Relaxed structures: Cs2ZrI6

In Cs2ZrI6, every Zr atom was replaced by Sn, Hf or W. Each began in the structure of Cs2ZrI6, and the atoms and the lattice relaxed within its symmetry.

Cs2ZrI6 (Fm-3m), relaxed in PBE (CP2K):
{"group": "Fm-3m", "cell": {"a": 12.071}, "sites": [["Cs", "8c", 0.25, 0.25, 0.25], ["I", "24e", 0, 0, 0.2399], ["Zr", "4a", 0, 0, 0]]}

Cs2HfI6 (Fm-3m), relaxed in LDA (VASP):
{"group": "Fm-3m", "cell": {"a": 11.249}, "sites": [["Cs", "8c", 0.25, 0.25, 0.25], ["Hf", "4a", 0, 0, 0], ["I", "24e", 0, 0, 0.2493]]}

Cs2WI6 (Fm-3m), relaxed in LDA (VASP):
{"group": "Fm-3m", "cell": {"a": 11.0}, "sites": [["Cs", "8c", 0.25, 0.25, 0.25], ["I", "24e", 0, 0, 0.2464], ["W", "4a", 0, 0, 0]]}

Cs2WI6 (Fm-3m), relaxed in r2SCAN (our DFT code):
{"group": "Fm-3m", "cell": {"a": 11.551}, "sites": [["Cs", "8c", 0.25, 0.25, 0.25], ["I", "24e", 0, 0, 0.2384], ["W", "4a", 0, 0, 0]]}

Cs2WI6 (Fm-3m), relaxed in PBE (CP2K):
{"group": "Fm-3m", "cell": {"a": 11.815}, "sites": [["Cs", "8c", 0.25, 0.25, 0.25], ["I", "24e", 0, 0, 0.2351], ["W", "4a", 0, 0, 0]]}
